Relaxed structures: Hf2SiN4

Biaxial strain was applied to Hf2SiN4 in the (111) plane. Positive strain is tensile. Indices refer to the conventional cell of the ordered crystal (Fd-3m). The atoms and the rest of the lattice relaxed, so that the only stress is the imposed one.

Hf2SiN4 (Fd-3m), +1% biaxial strain in the (111) plane, relaxed in r2SCAN (VASP):
{"group": "R-3m", "cell": {"a": 6.16, "c": 14.849}, "sites": [["Hf", "3b", 0, 0, 0.5], ["Hf", "9e", 0, 0.5, 0], ["N", "6c", 0, 0, 0.2475], ["N", "18h", 0.0068, 0.5034, 0.7508], ["Si", "6c", 0, 0, 0.1248]]}

Hf2SiN4 (Fd-3m), +1% biaxial strain in the (111) plane, relaxed in PBEsol (VASP):
{"group": "R-3m", "cell": {"a": 6.146, "c": 14.803}, "sites": [["Hf", "3b", 0, 0, 0.5], ["Hf", "9e", 0, 0.5, 0], ["N", "6c", 0, 0, 0.2475], ["N", "18h", 0.0075, 0.5037, 0.7509], ["Si", "6c", 0, 0, 0.1248]]}

Hf2SiN4 (Fd-3m), +2% biaxial strain in the (111) plane, relaxed in r2SCAN (VASP):
{"group": "R-3m", "cell": {"a": 6.221, "c": 14.764}, "sites": [["Hf", "3b", 0, 0, 0.5], ["Hf", "9e", 0, 0.5, 0], ["N", "6c", 0, 0, 0.2477], ["N", "18h", 0.0064, 0.5032, 0.7507], ["Si", "6c", 0, 0, 0.1246]]}

Hf2SiN4 (Fd-3m), +2% biaxial strain in the (111) plane, relaxed in PBEsol (VASP):
{"group": "R-3m", "cell": {"a": 6.207, "c": 14.698}, "sites": [["Hf", "3b", 0, 0, 0.5], ["Hf", "9e", 0, 0.5, 0], ["N", "6c", 0, 0, 0.2478], ["N", "18h", 0.0072, 0.5036, 0.7508], ["Si", "6c", 0, 0, 0.1245]]}

Hf2SiN4 (Fd-3m), +3% biaxial strain in the (111) plane, relaxed in r2SCAN (VASP):
{"group": "R-3m", "cell": {"a": 6.282, "c": 14.678}, "sites": [["Hf", "3b", 0, 0, 0.5], ["Hf", "9e", 0, 0.5, 0], ["N", "6c", 0, 0, 0.2479], ["N", "18h", 0.0059, 0.503, 0.7506], ["Si", "6c", 0, 0, 0.1244]]}

Hf2SiN4 (Fd-3m), +3% biaxial strain in the (111) plane, relaxed in PBEsol (VASP):
{"group": "R-3m", "cell": {"a": 6.268, "c": 14.605}, "sites": [["Hf", "3b", 0, 0, 0.5], ["Hf", "9e", 0, 0.5, 0], ["N", "6c", 0, 0, 0.2481], ["N", "18h", 0.0069, 0.5034, 0.7507], ["Si", "6c", 0, 0, 0.1242]]}

Hf2SiN4 (Fd-3m), +3% biaxial strain in the (111) plane, other dimensions held, relaxed in r2SCAN (VASP):
{"group": "R-3m", "cell": {"a": 6.282, "c": 14.939}, "sites": [["Hf", "3b", 0, 0, 0.5], ["Hf", "9e", 0, 0.5, 0], ["N", "6c", 0, 0, 0.248], ["N", "18h", 0.005, 0.5025, 0.7505], ["Si", "6c", 0, 0, 0.1248]]}

Hf2SiN4 (Fd-3m), +3% biaxial strain in the (111) plane, other dimensions held, relaxed in PBEsol (VASP):
{"group": "R-3m", "cell": {"a": 6.268, "c": 14.907}, "sites": [["Hf", "3b", 0, 0, 0.5], ["Hf", "9e", 0, 0.5, 0], ["N", "6c", 0, 0, 0.248], ["N", "18h", 0.0059, 0.5029, 0.7506], ["Si", "6c", 0, 0, 0.1248]]}
